Relaxed structures: PbCd4S3Se2

In PbCd4S3Se2, every Cd atom was replaced by Zn or Hg. Each began in the structure of PbCd4S3Se2, and the atoms and the lattice relaxed within its symmetry.

PbCd4S3Se2 (C2/m), relaxed in PBEsol (VASP):
{"group": "C2/m", "cell": {"a": 13.108, "b": 3.95, "c": 9.689, "beta": 119.33}, "sites": [["Cd", "4i", 0.0885, 0.5, 0.896], ["Cd", "4i", 0.1972, 0, 0.2954], ["Pb", "2c", 0, 0, 0.5], ["S", "2a", 0, 0, 0], ["S", "4i", 0.1067, 0.5, 0.389], ["Se", "4i", 0.2091, 0, 0.8137]]}

PbZn4S3Se2 (C2/m), unstable to distortion according to a learned potential, relaxed in PBEsol (VASP):
{"group": "C2/m", "cell": {"a": 12.325, "b": 3.698, "c": 9.488, "beta": 117.88}, "sites": [["Pb", "2c", 0, 0, 0.5], ["S", "2a", 0, 0, 0], ["S", "4i", 0.1021, 0.5, 0.3595], ["Se", "4i", 0.213, 0, 0.8211], ["Zn", "4i", 0.0871, 0.5, 0.8969], ["Zn", "4i", 0.1789, 0, 0.2635]]}

PbHg4S3Se2 (C2/m), unstable to distortion according to a learned potential, relaxed in r2SCAN (VASP):
{"group": "C2/m", "cell": {"a": 13.341, "b": 4.038, "c": 9.839, "beta": 119.01}, "sites": [["Hg", "4i", 0.0902, 0.5, 0.8977], ["Hg", "4i", 0.1955, 0, 0.2942], ["Pb", "2c", 0, 0, 0.5], ["S", "2a", 0, 0, 0], ["S", "4i", 0.1019, 0.5, 0.3897], ["Se", "4i", 0.2085, 0, 0.8083]]}

PbHg4S3Se2 (C2/m), unstable to distortion according to a learned potential, relaxed in PBEsol (VASP):
{"group": "C2/m", "cell": {"a": 13.166, "b": 3.988, "c": 9.714, "beta": 118.94}, "sites": [["Hg", "4i", 0.0894, 0.5, 0.8958], ["Hg", "4i", 0.1973, 0, 0.2961], ["Pb", "2c", 0, 0, 0.5], ["S", "2a", 0, 0, 0], ["S", "4i", 0.1043, 0.5, 0.3931], ["Se", "4i", 0.2072, 0, 0.8091]]}

PbHg4S3Se2 (C2/m), held on the lattice of PbCd4S3Se2, relaxed in r2SCAN (VASP):
{"group": "C2/m", "cell": {"a": 13.258, "b": 3.986, "c": 9.809, "beta": 119.33}, "sites": [["Hg", "4i", 0.0901, 0.5, 0.897], ["Hg", "4i", 0.1968, 0, 0.2957], ["Pb", "2c", 0, 0, 0.5], ["S", "2a", 0, 0, 0], ["S", "4i", 0.1033, 0.5, 0.392], ["Se", "4i", 0.2076, 0, 0.8086]]}

PbHg4S3Se2 (C2/m), held on the lattice of PbCd4S3Se2, relaxed in PBEsol (VASP):
{"group": "C2/m", "cell": {"a": 13.11, "b": 3.951, "c": 9.689, "beta": 119.37}, "sites": [["Hg", "4i", 0.0891, 0.5, 0.8952], ["Hg", "4i", 0.1979, 0, 0.2967], ["Pb", "2c", 0, 0, 0.5], ["S", "2a", 0, 0, 0], ["S", "4i", 0.1049, 0.5, 0.3943], ["Se", "4i", 0.207, 0, 0.8097]]}
